Relaxed structures: Ta2W3MoN6

One point defect at a time was put into Ta2W3MoN6: N vacancy (next to 4 W); N vacancy (next to 3 Mo and 1 W). The perfect cell has 48 atoms. Its lattice was held, and the atoms relaxed.

Ta2W3MoN6 (P3m1), relaxed in r2SCAN:
{"group": "P3m1", "cell": {"a": 3.0, "c": 18.699}, "sites": [["Mo", "1c", "2/3", "1/3", 0.2167], ["N", "1a", 0, 0, 0.159], ["N", "1a", 0, 0, 0.4904], ["N", "1a", 0, 0, 0.8227], ["N", "1c", "2/3", "1/3", 0.3225], ["N", "1c", "2/3", "1/3", 0.6553], ["N", "1c", "2/3", "1/3", 0.9909], ["Ta", "1a", 0, 0, 0.7175], ["Ta", "1c", "2/3", "1/3", 0.8853], ["W", "1a", 0, 0, 0.054], ["W", "1a", 0, 0, 0.3846], ["W", "1c", "2/3", "1/3", 0.5511]]}

Ta2W3MoN6 (P3m1), relaxed in PBEsol:
{"group": "P3m1", "cell": {"a": 2.98, "c": 18.675}, "sites": [["Mo", "1c", "2/3", "1/3", 0.217], ["N", "1b", "1/3", "2/3", 0.1589], ["N", "1b", "1/3", "2/3", 0.4901], ["N", "1b", "1/3", "2/3", 0.8227], ["N", "1c", "2/3", "1/3", 0.3228], ["N", "1c", "2/3", "1/3", 0.6551], ["N", "1c", "2/3", "1/3", 0.9915], ["Ta", "1b", "1/3", "2/3", 0.7174], ["Ta", "1c", "2/3", "1/3", 0.8855], ["W", "1b", "1/3", "2/3", 0.0539], ["W", "1b", "1/3", "2/3", 0.3843], ["W", "1c", "2/3", "1/3", 0.5509]]}

A neutral N vacancy (next to 4 W) in Ta2W3MoN6 (P3m1), 48-atom cell, relaxed in r2SCAN:
{"group": "P3m1", "cell": {"a": 6.0, "c": 18.699}, "sites": [["Mo", "1b", "1/3", "2/3", 0.7864], ["Mo", "3d", 0.339, 0.1695, 0.7786], ["N", "1a", 0, 0, 0.1772], ["N", "1a", 0, 0, 0.836], ["N", "1b", "1/3", "2/3", 0.0086], ["N", "1b", "1/3", "2/3", 0.3525], ["N", "1b", "1/3", "2/3", 0.6772], ["N", "3d", 0.0015, 0.5008, 0.1804], ["N", "3d", 0.3279, 0.1639, 0.0093], ["N", "3d", 0.3279, 0.164, 0.351], ["N", "3d", 0.3343, 0.1671, 0.6722], ["N", "3d", 0.5063, 0.0125, 0.8396], ["N", "3d", 0.5099, 0.0198, 0.5052], ["Ta", "1a", 0, 0, 0.2834], ["Ta", "1b", "1/3", "2/3", 0.1155], ["Ta", "3d", 0.3364, 0.1682, 0.1157], ["Ta", "3d", 0.5002, 0.0004, 0.2863], ["W", "1a", 0, 0, 0.6099], ["W", "1a", 0, 0, 0.9427], ["W", "1b", "1/3", "2/3", 0.4561], ["W", "3d", 0.0091, 0.5045, 0.6104], ["W", "3d", 0.305, 0.1525, 0.4539], ["W", "3d", 0.501, 0.0021, 0.9456]]}

A neutral N vacancy (next to 4 W) in Ta2W3MoN6 (P3m1), 48-atom cell, relaxed in PBEsol:
{"group": "P3m1", "cell": {"a": 5.96, "c": 18.675}, "sites": [["Mo", "1b", "1/3", "2/3", 0.7851], ["Mo", "3d", 0.3368, 0.1684, 0.7792], ["N", "1a", 0, 0, 0.1768], ["N", "1a", 0, 0, 0.8365], ["N", "1b", "1/3", "2/3", 0.0085], ["N", "1b", "1/3", "2/3", 0.3521], ["N", "1b", "1/3", "2/3", 0.6769], ["N", "3d", 0.0005, 0.5003, 0.1803], ["N", "3d", 0.3254, 0.1627, 0.6727], ["N", "3d", 0.3273, 0.1637, 0.0084], ["N", "3d", 0.3274, 0.1637, 0.3501], ["N", "3d", 0.5049, 0.0097, 0.8396], ["N", "3d", 0.51, 0.0201, 0.5068], ["Ta", "1a", 0, 0, 0.2829], ["Ta", "1b", "1/3", "2/3", 0.116], ["Ta", "3d", 0, 0.5, 0.2863], ["Ta", "3d", 0.3368, 0.1684, 0.1151], ["W", "1a", 0, 0, 0.6074], ["W", "1a", 0, 0, 0.9428], ["W", "1b", "1/3", "2/3", 0.4562], ["W", "3d", 0.0051, 0.5025, 0.6119], ["W", "3d", 0.3106, 0.1553, 0.4535], ["W", "3d", 0.5005, 0.001, 0.9456]]}

A neutral N vacancy (next to 3 Mo and 1 W) in Ta2W3MoN6 (P3m1), 48-atom cell, relaxed in r2SCAN:
{"group": "P3m1", "cell": {"a": 6.0, "c": 18.699}, "sites": [["Mo", "1b", "1/3", "2/3", 0.7774], ["Mo", "3d", 0.3072, 0.1536, 0.7907], ["N", "1a", 0, 0, 0.175], ["N", "1a", 0, 0, 0.507], ["N", "1b", "1/3", "2/3", 0.0088], ["N", "1b", "1/3", "2/3", 0.3448], ["N", "1b", "1/3", "2/3", 0.6733], ["N", "3d", 0.005, 0.5025, 0.5142], ["N", "3d", 0.3044, 0.1522, 0.684], ["N", "3d", 0.3301, 0.165, 0.3451], ["N", "3d", 0.3349, 0.1674, 0.0044], ["N", "3d", 0.5003, 0.0006, 0.8379], ["N", "3d", 0.5018, 0.0037, 0.1757], ["Ta", "1a", 0, 0, 0.2809], ["Ta", "1b", "1/3", "2/3", 0.1149], ["Ta", "3d", 0.3324, 0.1662, 0.1105], ["Ta", "3d", 0.5005, 0.001, 0.282], ["W", "1a", 0, 0, 0.6145], ["W", "1a", 0, 0, 0.9414], ["W", "1b", "1/3", "2/3", 0.4504], ["W", "3d", 0.0091, 0.5046, 0.9419], ["W", "3d", 0.3425, 0.1713, 0.4498], ["W", "3d", 0.5127, 0.0254, 0.6206]]}

A neutral N vacancy (next to 3 Mo and 1 W) in Ta2W3MoN6 (P3m1), 48-atom cell, relaxed in PBEsol:
{"group": "P3m1", "cell": {"a": 5.96, "c": 18.675}, "sites": [["Mo", "1b", "1/3", "2/3", 0.7916], ["Mo", "3d", 0.3188, 0.1594, 0.7858], ["N", "1a", 0, 0, 0.1734], ["N", "1a", 0, 0, 0.5089], ["N", "1b", "1/3", "2/3", 0.0062], ["N", "1b", "1/3", "2/3", 0.3461], ["N", "1b", "1/3", "2/3", 0.6841], ["N", "3d", 0.3114, 0.1557, 0.0041], ["N", "3d", 0.3175, 0.1588, 0.6801], ["N", "3d", 0.3312, 0.1656, 0.3446], ["N", "3d", 0.5008, 0.0016, 0.1759], ["N", "3d", 0.502, 0.0041, 0.5135], ["N", "3d", 0.5119, 0.0238, 0.8402], ["Ta", "1a", 0, 0, 0.2792], ["Ta", "1b", "1/3", "2/3", 0.1135], ["Ta", "3d", 0.0012, 0.5006, 0.2823], ["Ta", "3d", 0.3354, 0.1677, 0.1108], ["W", "1a", 0, 0, 0.6157], ["W", "1a", 0, 0, 0.9343], ["W", "1b", "1/3", "2/3", 0.4516], ["W", "3d", 0.0014, 0.5007, 0.6206], ["W", "3d", 0.3367, 0.1684, 0.4494], ["W", "3d", 0.5004, 0.0009, 0.944]]}
